Relaxed structures: Pb4ZnSeTe4

In Pb4ZnSeTe4, every Pb atom was replaced by Sn or Eu. Each began in the structure of Pb4ZnSeTe4, and the atoms and the lattice relaxed within its symmetry.

Pb4ZnSeTe4 (R3m), unstable to distortion according to a learned potential, relaxed in r2SCAN (VASP) (doubtful: this method may have relaxed the cell to another structure than the given one):
{"group": "R3m", "cell": {"a": 4.442, "c": 57.257}, "sites": [["Pb", "3a", 0, 0, 0.0969], ["Pb", "3a", 0, 0, 0.3097], ["Pb", "3a", 0, 0, 0.5011], ["Pb", "3a", 0, 0, 0.9055], ["Se", "3a", 0, 0, 0.0017], ["Te", "3a", 0, 0, 0.1978], ["Te", "3a", 0, 0, 0.3872], ["Te", "3a", 0, 0, 0.602], ["Te", "3a", 0, 0, 0.7936], ["Zn", "3a", 0, 0, 0.7045]]}

Sn4ZnSeTe4 (R3m), unstable to distortion according to a learned potential, relaxed in r2SCAN (VASP) (doubtful: this method may have relaxed the cell to another structure than the given one):
{"group": "R3m", "cell": {"a": 4.359, "c": 57.129}, "sites": [["Se", "3a", 0, 0, 0.0016], ["Sn", "3a", 0, 0, 0.0946], ["Sn", "3a", 0, 0, 0.4979], ["Sn", "3a", 0, 0, 0.6917], ["Sn", "3a", 0, 0, 0.901], ["Te", "3a", 0, 0, 0.2057], ["Te", "3a", 0, 0, 0.3996], ["Te", "3a", 0, 0, 0.6122], ["Te", "3a", 0, 0, 0.8027], ["Zn", "3a", 0, 0, 0.2931]]}

Sn4ZnSeTe4 (R3m), held on the lattice of Pb4ZnSeTe4, relaxed in PBEsol (VASP):
{"group": "R3m", "cell": {"a": 4.396, "c": 54.297}, "sites": [["Se", "3a", 0, 0, 0.0008], ["Sn", "3a", 0, 0, 0.097], ["Sn", "3a", 0, 0, 0.3088], ["Sn", "3a", 0, 0, 0.5007], ["Sn", "3a", 0, 0, 0.9049], ["Te", "3a", 0, 0, 0.1981], ["Te", "3a", 0, 0, 0.389], ["Te", "3a", 0, 0, 0.602], ["Te", "3a", 0, 0, 0.7945], ["Zn", "3a", 0, 0, 0.7041]]}

Sn4ZnSeTe4 (R3m), held on the lattice of Pb4ZnSeTe4, relaxed in r2SCAN (VASP) (doubtful: this method may have relaxed the cell to another structure than the given one):
{"group": "R3m", "cell": {"a": 4.442, "c": 57.265}, "sites": [["Se", "3a", 0, 0, 0.0025], ["Sn", "3a", 0, 0, 0.0945], ["Sn", "3a", 0, 0, 0.4975], ["Sn", "3a", 0, 0, 0.6917], ["Sn", "3a", 0, 0, 0.9004], ["Te", "3a", 0, 0, 0.2059], ["Te", "3a", 0, 0, 0.4002], ["Te", "3a", 0, 0, 0.6124], ["Te", "3a", 0, 0, 0.8032], ["Zn", "3a", 0, 0, 0.2918]]}
